Crystal record: V5Rh6Ni (Immm)

The starting structure is a calculated one from the Alexandria database (agm006099720).

Our DFT code relaxed the cell in r2SCAN, with our DFT code's soft PAW datasets, plane waves to 500 eV, Gaussian smearing of 0.1 eV. That geometry also served for the hybrid HSE06 (our DFT code). A copy was also relaxed with PBEsol (our DFT code).

Computing times, on virtual CPUs of a shared AMD EPYC server
Method | k-points | One run
r2SCAN (our DFT code) | 10×10×10 | 2.3 min on 2 CPUs
r2SCAN (VASP) | 10×10×10 | not given
PBEsol (our DFT code) | 10×10×10 | 76 s on 2 CPUs
r2SCAN+rVV10 (our DFT code) | 10×10×10 | 88 s on 2 CPUs
HSE06 (our DFT code) | 10×10×10 | 2.8 min on 16 CPUs
HSEsol (our DFT code) | 10×10×10 | 3.6 min on 16 CPUs
One run is the wall time to compute the 12-atom cell from scratch, at fixed geometry with those k-points, plus any analysis of its bands, orbitals and charges, which differs between methods.

The properties listed below are for a state with no moment on Ni. HSE06 tends to make a metal's bands too wide and its moments too large, so a GGA is often nearer to measurement. The density of states is a broadened average over interpolated bands, and can be 20% or more from the value at the Fermi level itself.

The crystal is orthorhombic (Immm). Its primitive cell in extended XYZ format, in Å:
12
Lattice="3.8556 0 0 -1.9278 3.5795 5.7211 1.9278 -3.5795 5.7211" pbc="T T T"
V 0 0 0
V 0 0 3.769
V 0 0 7.673
V 1.928 0 1.738
V 1.928 0 9.704
Ni 1.928 0 5.721
Rh 0 1.713 5.721
Rh 3.856 -1.713 5.721
Rh 1.928 -1.737 7.626
Rh 1.928 1.737 3.816
Rh 1.928 1.737 7.626
Rh 1.928 -1.737 3.816

At 0 K, PBEsol finds no imaginary vibration at the zone centre.

Formation energy (eV/atom): r2SCAN gives −0.379, PBEsol gives −0.359
Volume per atom (Å³): r2SCAN gives 13.16, PBEsol gives 12.96
Bulk modulus (GPa): PBEsol gives 260
Density of states within 0.4 eV of E_F (states/eV per atom): r2SCAN gives 0.92, HSE06 gives 0.59, PBEsol gives 0.98
Shear modulus (GPa): PBEsol gives 114
Debye temperature from elasticity (K): PBEsol gives 480

It has no band gap in r2SCAN, and the states at the Fermi level are mainly V d and Rh d. It has none in HSE06 or HSEsol either.